Relaxed structures: Mn5Ir4

Hydrostatic pressure was applied to Mn5Ir4. The atoms and the lattice relaxed at each pressure.

Mn5Ir4 (I4/mmm), spin-polarized, not the ground state, relaxed in PBEsol (doubtful):
{"group": "I4/mmm", "cell": {"a": 7.919, "c": 3.669}, "sites": [["Ir", "8h", 0.1648, 0.1648, 0.5], ["Mn", "2a", 0, 0, 0], ["Mn", "8i", 0, 0.3262, 0]]}

Mn5Ir4 (I4/mmm), spin-polarized, not the ground state, relaxed in HSE12s (doubtful):
{"group": "I4/mmm", "cell": {"a": 8.541, "c": 3.812}, "sites": [["Ir", "8h", 0.1664, 0.1664, 0.5], ["Mn", "2a", 0, 0, 0], ["Mn", "8i", 0, 0.315, 0]]}

Mn5Ir4 (I4/mmm), at 3 GPa, spin-polarized, not the ground state, relaxed in PBEsol (doubtful):
{"group": "I4/mmm", "cell": {"a": 7.89, "c": 3.647}, "sites": [["Ir", "8h", 0.1648, 0.1648, 0.5], ["Mn", "2a", 0, 0, 0], ["Mn", "8i", 0, 0.327, 0]]}

Mn5Ir4 (I4/mmm), at 3 GPa, spin-polarized, not the ground state, relaxed in HSE12s (doubtful):
{"group": "I4/mmm", "cell": {"a": 8.476, "c": 3.793}, "sites": [["Ir", "8h", 0.1662, 0.1662, 0.5], ["Mn", "2a", 0, 0, 0], ["Mn", "8i", 0, 0.3164, 0]]}

Mn5Ir4 (I4/mmm), at 6 GPa, spin-polarized, not the ground state, relaxed in PBEsol (doubtful: the run may have ended in a false, metastable or unconverged electronic or spin state):
{"group": "I4/mmm", "cell": {"a": 7.736, "c": 3.608}, "sites": [["Ir", "8h", 0.167, 0.167, 0.5], ["Mn", "2a", 0, 0, 0], ["Mn", "8i", 0, 0.3469, 0]]}

Mn5Ir4 (I4/mmm), at 12 GPa, spin-polarized, not the ground state, relaxed in PBEsol:
{"group": "I4/mmm", "cell": {"a": 7.689, "c": 3.586}, "sites": [["Ir", "8h", 0.1667, 0.1667, 0.5], ["Mn", "2a", 0, 0, 0], ["Mn", "8i", 0, 0.3454, 0]]}
